Relaxed structures: Hf2Ta3NbC6

In Hf2Ta3NbC6, every Nb atom was replaced by V, Mo or W. Each began in the structure of Hf2Ta3NbC6, and the atoms and the lattice relaxed within its symmetry.

Hf2Ta3NbC6 (P-3m1), relaxed in PBEsol (our DFT code):
{"group": "P-3m1", "cell": {"a": 3.175, "c": 15.58}, "sites": [["C", "2c", 0, 0, 0.2442], ["C", "2d", "1/3", "2/3", 0.4188], ["C", "2d", "1/3", "2/3", 0.9172], ["Hf", "2d", "1/3", "2/3", 0.6681], ["Nb", "1a", 0, 0, 0], ["Ta", "1b", 0, 0, 0.5], ["Ta", "2d", "1/3", "2/3", 0.1629]]}

Hf2Ta3NbC6 (P-3m1), relaxed in MS1 (VASP):
{"group": "P-3m1", "cell": {"a": 3.185, "c": 15.631}, "sites": [["C", "2c", 0, 0, 0.2446], ["C", "2d", "1/3", "2/3", 0.4186], ["C", "2d", "1/3", "2/3", 0.9169], ["Hf", "2d", "1/3", "2/3", 0.6679], ["Nb", "1a", 0, 0, 0], ["Ta", "1b", 0, 0, 0.5], ["Ta", "2d", "1/3", "2/3", 0.1629]]}

Hf2Ta3VC6 (P-3m1), relaxed in PBEsol (our DFT code):
{"group": "P-3m1", "cell": {"a": 3.152, "c": 15.307}, "sites": [["C", "2c", 0, 0, 0.2386], ["C", "2d", "1/3", "2/3", 0.4167], ["C", "2d", "1/3", "2/3", 0.9259], ["Hf", "2d", "1/3", "2/3", 0.6714], ["Ta", "1b", 0, 0, 0.5], ["Ta", "2d", "1/3", "2/3", 0.1542], ["V", "1a", 0, 0, 0]]}

Hf2Ta3VC6 (P-3m1), relaxed in MS1 (VASP):
{"group": "P-3m1", "cell": {"a": 3.163, "c": 15.365}, "sites": [["C", "2c", 0, 0, 0.2392], ["C", "2d", "1/3", "2/3", 0.4165], ["C", "2d", "1/3", "2/3", 0.9251], ["Hf", "2d", "1/3", "2/3", 0.6711], ["Ta", "1b", 0, 0, 0.5], ["Ta", "2d", "1/3", "2/3", 0.1545], ["V", "1a", 0, 0, 0]]}

Hf2Ta3MoC6 (P-3m1), relaxed in PBEsol (our DFT code):
{"group": "P-3m1", "cell": {"a": 3.165, "c": 15.47}, "sites": [["C", "2c", 0, 0, 0.2416], ["C", "2d", "1/3", "2/3", 0.4181], ["C", "2d", "1/3", "2/3", 0.9206], ["Hf", "2d", "1/3", "2/3", 0.6691], ["Mo", "1a", 0, 0, 0], ["Ta", "1b", 0, 0, 0.5], ["Ta", "2d", "1/3", "2/3", 0.1601]]}

Hf2Ta3MoC6 (P-3m1), relaxed in MS1 (VASP):
{"group": "P-3m1", "cell": {"a": 3.176, "c": 15.522}, "sites": [["C", "2c", 0, 0, 0.2421], ["C", "2d", "1/3", "2/3", 0.4178], ["C", "2d", "1/3", "2/3", 0.9199], ["Hf", "2d", "1/3", "2/3", 0.6688], ["Mo", "1a", 0, 0, 0], ["Ta", "1b", 0, 0, 0.5], ["Ta", "2d", "1/3", "2/3", 0.1601]]}

Hf2Ta3WC6 (P-3m1), relaxed in PBEsol (our DFT code):
{"group": "P-3m1", "cell": {"a": 3.166, "c": 15.475}, "sites": [["C", "2c", 0, 0, 0.2418], ["C", "2d", "1/3", "2/3", 0.4181], ["C", "2d", "1/3", "2/3", 0.9215], ["Hf", "2d", "1/3", "2/3", 0.6691], ["Ta", "1b", 0, 0, 0.5], ["Ta", "2d", "1/3", "2/3", 0.1605], ["W", "1a", 0, 0, 0]]}

Hf2Ta3WC6 (P-3m1), relaxed in MS1 (VASP):
{"group": "P-3m1", "cell": {"a": 3.175, "c": 15.516}, "sites": [["C", "2c", 0, 0, 0.242], ["C", "2d", "1/3", "2/3", 0.4178], ["C", "2d", "1/3", "2/3", 0.9213], ["Hf", "2d", "1/3", "2/3", 0.669], ["Ta", "1b", 0, 0, 0.5], ["Ta", "2d", "1/3", "2/3", 0.1603], ["W", "1a", 0, 0, 0]]}
